Relaxed structures: Pt2Cu3

In Pt2Cu3, every Cu atom was replaced by Ga or In. Each began in the structure of Pt2Cu3, and the atoms and the lattice relaxed within its symmetry.

Pt2Cu3 (P-3m1), relaxed in WC (GPAW):
{"group": "P-3m1", "cell": {"a": 4.139, "c": 5.044}, "sites": [["Cu", "1a", 0, 0, 0], ["Cu", "2d", "1/3", "2/3", 0.6371], ["Pt", "2d", "1/3", "2/3", 0.1495]]}

Pt2Ga3 (P-3m1), relaxed in WC (GPAW):
{"group": "P-3m1", "cell": {"a": 4.254, "c": 5.245}, "sites": [["Ga", "1a", 0, 0, 0], ["Ga", "2d", "1/3", "2/3", 0.6432], ["Pt", "2d", "1/3", "2/3", 0.1635]]}

Pt2In3 (P-3m1), relaxed in WC (GPAW):
{"group": "P-3m1", "cell": {"a": 4.544, "c": 5.553}, "sites": [["In", "1a", 0, 0, 0], ["In", "2d", "1/3", "2/3", 0.6492], ["Pt", "2d", "1/3", "2/3", 0.1607]]}

Pt2Ga3 (P-3m1), held on the lattice of Pt2Cu3, relaxed in PBEsol (our DFT code):
{"group": "P-3m1", "cell": {"a": 4.124, "c": 5.016}, "sites": [["Ga", "1a", 0, 0, 0], ["Ga", "2d", "1/3", "2/3", 0.643], ["Pt", "2d", "1/3", "2/3", 0.1618]]}

Pt2Ga3 (P-3m1), held on the lattice of Pt2Cu3, relaxed in WC (GPAW):
{"group": "P-3m1", "cell": {"a": 4.139, "c": 5.044}, "sites": [["Ga", "1a", 0, 0, 0], ["Ga", "2d", "1/3", "2/3", 0.643], ["Pt", "2d", "1/3", "2/3", 0.1622]]}
